Relaxed structures: ScAsTe

The outermost plane of As on both faces of a (010) film of ScAsTe was replaced by P, Sb or Bi. The film has 24 atoms in its cell. They relaxed, at the in-plane lattice that an earlier step gave it.

A (010) film of ScAsTe, about 8 Å thick (on the ordered crystal's own axes), relaxed in PBEsol:
24
Lattice="9.3195 0 0 0 7.1442 0 0 0 18.8234" pbc="T T F"
As 5.204 0.552 6.35
As 8.775 4.124 6.35
Te 1.207 0.76 6.467
Te 3.453 4.332 6.467
Sc 7.68 1.622 6.859
Sc 6.3 5.194 6.859
Sc 3.362 1.878 8.198
As 0.354 2.772 8.207
Sc 1.298 5.45 8.198
As 4.306 6.344 8.207
Te 6.092 3.021 8.706
Te 7.887 6.593 8.706
Te 1.433 0.551 10.118
Te 3.227 4.123 10.118
As 5.014 0.8 10.616
Sc 8.022 1.694 10.625
As 8.965 4.372 10.616
Sc 5.957 5.266 10.625
Sc 3.02 1.95 11.964
Sc 1.64 5.522 11.964
Te 5.867 2.812 12.356
Te 8.113 6.384 12.356
As 0.544 3.02 12.473
As 4.116 6.592 12.473

A (010) film of ScAsTe, about 8 Å thick (on the ordered crystal's own axes), relaxed in r2SCAN:
24
Lattice="9.3195 0 0 0 7.1442 0 0 0 18.8234" pbc="T T F"
As 5.241 0.523 6.065
As 8.738 4.095 6.065
Te 1.197 0.82 6.262
Te 3.462 4.392 6.262
Sc 7.603 1.607 6.814
Sc 6.377 5.179 6.814
As 0.357 2.796 7.905
As 4.303 6.368 7.905
Sc 3.428 1.925 8.02
Sc 1.232 5.497 8.02
Te 6.128 3.005 8.771
Te 7.851 6.577 8.771
Te 1.468 0.567 10.053
Te 3.192 4.139 10.053
Sc 8.088 1.647 10.803
Sc 5.892 5.22 10.803
As 5.017 0.776 10.918
As 8.962 4.348 10.918
Sc 2.943 1.965 12.009
Sc 1.717 5.537 12.009
Te 5.857 2.752 12.561
Te 8.122 6.324 12.561
As 0.582 3.05 12.758
As 4.078 6.622 12.758

A (010) film of ScAsTe, about 8 Å thick (on the ordered crystal's own axes), with P for the outermost As, relaxed in PBEsol:
24
Lattice="9.3195 0 0 0 7.1442 0 0 0 19.0694" pbc="T T F"
P 5.262 0.519 6.621
Te 1.169 0.786 6.555
P 8.718 4.091 6.621
Te 3.491 4.358 6.555
Sc 7.616 1.626 7.027
Sc 6.363 5.199 7.027
Sc 3.463 1.855 8.245
Sc 1.196 5.427 8.245
As 0.335 2.763 8.298
As 4.325 6.336 8.298
Te 6.12 3.051 8.906
Te 7.86 6.624 8.906
Te 1.46 0.521 10.164
Te 3.2 4.093 10.164
As 4.994 0.809 10.772
Sc 8.123 1.718 10.825
As 8.985 4.381 10.772
Sc 5.856 5.29 10.825
Sc 2.956 1.946 12.043
Sc 1.704 5.518 12.043
P 0.602 3.053 12.449
P 4.058 6.625 12.449
Te 5.829 2.786 12.514
Te 8.151 6.358 12.514

A (010) film of ScAsTe, about 8 Å thick (on the ordered crystal's own axes), with P for the outermost As, relaxed in r2SCAN:
24
Lattice="9.3195 0 0 0 7.1442 0 0 0 19.0694" pbc="T T F"
Te 1.155 0.83 6.309
Te 3.504 4.402 6.309
P 5.275 0.522 6.362
P 8.705 4.094 6.362
Sc 7.554 1.63 6.991
Sc 6.425 5.202 6.991
Sc 3.537 1.92 8.02
As 0.358 2.787 8.004
Sc 1.122 5.492 8.02
As 4.302 6.359 8.004
Te 6.156 3.051 8.966
Te 7.823 6.623 8.966
Te 1.497 0.521 10.103
Te 3.163 4.093 10.103
Sc 8.197 1.652 11.049
Sc 5.782 5.225 11.049
As 5.017 0.785 11.066
As 8.962 4.357 11.066
Sc 2.894 1.943 12.078
Sc 1.766 5.515 12.078
P 0.615 3.05 12.707
P 4.045 6.622 12.707
Te 5.815 2.742 12.76
Te 8.164 6.314 12.76

A (010) film of ScAsTe, about 8 Å thick (on the ordered crystal's own axes), with Sb for the outermost As, relaxed in PBEsol:
24
Lattice="9.3195 0 0 0 7.1442 0 0 0 19.0694" pbc="T T F"
Sb 5.1 0.706 6.354
Sb 8.879 4.278 6.354
Te 1.334 0.623 6.486
Te 3.326 4.195 6.486
Sc 7.956 1.558 6.922
Sc 6.023 5.13 6.922
Sc 3.164 1.958 8.39
Sc 1.496 5.53 8.39
As 0.395 2.857 8.507
As 4.265 6.429 8.507
Te 6.061 2.891 8.67
Te 7.919 6.463 8.67
Te 1.401 0.682 10.4
Te 3.259 4.254 10.4
As 5.055 0.715 10.563
As 8.924 4.287 10.563
Sc 7.823 1.614 10.679
Sc 6.156 5.186 10.679
Sc 3.296 2.015 12.147
Sc 1.363 5.587 12.147
Te 5.994 2.949 12.583
Te 7.985 6.521 12.583
Sb 0.44 2.866 12.716
Sb 4.219 6.438 12.716

A (010) film of ScAsTe, about 8 Å thick (on the ordered crystal's own axes), with Sb for the outermost As, relaxed in r2SCAN:
24
Lattice="9.3195 0 0 0 7.1442 0 0 0 19.0694" pbc="T T F"
Te 1.347 0.664 6.2
Te 3.313 4.236 6.2
Sb 5.172 0.724 6.28
Sb 8.807 4.296 6.28
Sc 8.027 1.541 6.946
Sc 5.952 5.113 6.946
Sc 3.113 2.016 8.183
Sc 1.547 5.588 8.183
As 0.39 2.964 8.467
As 4.27 6.536 8.467
Te 6.065 2.855 8.705
Te 7.914 6.427 8.705
Te 1.405 0.717 10.364
Te 3.255 4.289 10.364
As 5.049 0.608 10.602
As 8.93 4.181 10.602
Sc 7.773 1.556 10.886
Sc 6.207 5.128 10.886
Sc 3.367 2.031 12.123
Sc 1.292 5.603 12.123
Sb 0.513 2.848 12.789
Sb 4.147 6.42 12.789
Te 6.007 2.908 12.87
Te 7.973 6.48 12.87

A (010) film of ScAsTe, about 8 Å thick (on the ordered crystal's own axes), with Bi for the outermost As, relaxed in PBEsol:
24
Lattice="9.3195 0 0 0 7.1442 0 0 0 19.0694" pbc="T T F"
Bi 5.074 0.75 6.22
Bi 8.906 4.322 6.22
Te 1.373 0.62 6.461
Te 3.287 4.192 6.461
Sc 8.014 1.53 6.92
Sc 5.966 5.102 6.92
Sc 3.152 1.977 8.414
Sc 1.508 5.549 8.414
As 0.4 2.881 8.512
As 4.26 6.453 8.512
Te 6.065 2.852 8.643
Te 7.915 6.424 8.643
Te 1.405 0.72 10.427
Te 3.255 4.292 10.427
As 5.059 0.692 10.557
As 8.92 4.264 10.557
Sc 7.811 1.595 10.655
Sc 6.168 5.167 10.655
Sc 3.354 2.042 12.149
Sc 1.306 5.615 12.149
Te 6.033 2.953 12.608
Te 7.947 6.525 12.608
Bi 0.414 2.823 12.849
Bi 4.246 6.395 12.849

A (010) film of ScAsTe, about 8 Å thick (on the ordered crystal's own axes), with Bi for the outermost As, relaxed in r2SCAN:
24
Lattice="9.3195 0 0 0 7.1442 0 0 0 19.0694" pbc="T T F"
Bi 5.155 0.762 6.137
Bi 8.824 4.334 6.137
Te 1.372 0.661 6.222
Te 3.288 4.233 6.222
Sc 8.062 1.518 6.946
Sc 5.918 5.091 6.946
Sc 3.104 2.025 8.24
Sc 1.556 5.597 8.24
As 0.392 2.985 8.462
As 4.268 6.557 8.462
Te 6.063 2.827 8.678
Te 7.916 6.4 8.678
Te 1.403 0.745 10.392
Te 3.257 4.317 10.392
As 5.051 0.587 10.608
As 8.928 4.159 10.608
Sc 7.763 1.548 10.829
Sc 6.216 5.12 10.829
Sc 3.402 2.054 12.123
Sc 1.258 5.626 12.123
Te 6.032 2.912 12.847
Te 7.947 6.484 12.847
Bi 0.496 2.81 12.933
Bi 4.164 6.383 12.933
